Magnetic moments of Zn2MnFe3O8 (C2/m)

The starting structure is that of Zn2CrFe3O8 (R-3m), with Cr replaced by Mn.

VASP relaxed the atoms and the lattice in PBE+U, with PBE PAW potentials (O, Mn_pv, Fe_pv, Zn), a 520 eV cutoff, Gaussian smearing of 0.05 eV, U = 3.9 eV on Mn d, U = 5.3 eV on Fe d and 5×5×5 k-points along the computed cell's own vectors. r2SCAN was run once at that geometry, with no U, from the same starting spins. The spins are collinear and spin–orbit coupling is left out, so no moment has an orbital part. An atom's moment is the part within a sphere round it, so the atoms' moments needn't add up to the cell's. In a test, such moments on V to Ni lay typically 0.2 to 0.4 μB from measured ordered moments. In a test, a search of spin orders like the one below ended with antiparallel spins for three in four known antiferromagnets, and with parallel ones for seven in eight ferromagnets.

Computing times, on virtual CPUs of a shared server
Method | k-points | Work | Runs | Total CPU time
PBE+U (VASP) | 5×5×5 | 1 cell of 14 atoms, relaxed | 10 | 3.1 h
r2SCAN (VASP) | 5×5×5 | 1 cell of 14 atoms, fixed geometry | 1 | 26 min
A total includes any relaxation, mostly from another method's geometry, and further runs for band edges, spin states, other properties or references, whose cells and meshes can differ.

A machine-learned potential finds that the relaxed structure, once disturbed, distorts and gains about 12 meV per atom or more. The PBE+U formation energy is against the pure elements, each relaxed by the same method but with no U on Mn or Fe. It includes the fitted corrections of Wang et al. (2021) that the Materials Project uses: −0.687 eV for each O, −1.668 eV for each Mn and −2.256 eV for each Fe. In a test on known compounds, such values lay typically 0.05 eV per atom from measured enthalpies, and over 0.18 in one case of ten. It doesn't show whether the crystal is stable against other compounds.

The crystal is monoclinic, C2/m (No. 12), with a = 10.375 Å, b = 6.071 Å, c = 6.104 Å, β = 125.9°. These and the sites are of the conventional cell, and the computed one has 14 atoms.

Element | Site | Position | Spin moment in PBE+U (μB) | Spin moment in r2SCAN (μB)
O | 4i | 0.7575, 0, 0.2326 | 0.08 | 0.10
O | 4i | 0.2310, 0, 0.2122 | 0.19 | 0.21
O | 8j | 0.0103, 0.2309, 0.7528 | 0.00 | −0.01
Mn | 2a | 0, 0, 0 | −3.87 | −3.70
Fe | 2c | 0, 0, 1/2 | −4.29 | −4.12
Fe | 4e | 1/4, 1/4, 0 | 4.28 | 4.10
Zn | 4i | 0.3743, 0, 0.6256 | 0.01 | 0.01

Net spin moment of the 14-atom cell: PBE+U gives 1.00 μB, r2SCAN gives 1.00 μB
Formation energy: PBE+U gives −1.799 eV/atom
Volume: PBE+U gives 11.13 Å³ per atom

In PBE+U the state given has antiparallel spins that don't cancel, and a gap at the computed k-points. Its spins started with sizes of 5 μB on Mn and 5 μB on Fe. The crystal was first relaxed from a start with parallel spins, and two other patterns of signs were then tried at that geometry. The lower lay 30 meV per atom of Fe or Mn below the first state, so it was relaxed in its turn and is the one given. The first had parallel spins, with a net moment of 19.00 μB for this cell. An order that wasn't tried may lie lower. The relaxation kept the symmetry of the atoms and their starting spins. Any distortions of under 0.02 Å were then averaged out. The crystal started in the space group R-3m and ended in C2/m. That change may belong to this one state at 0 K, and need not be seen in a sample.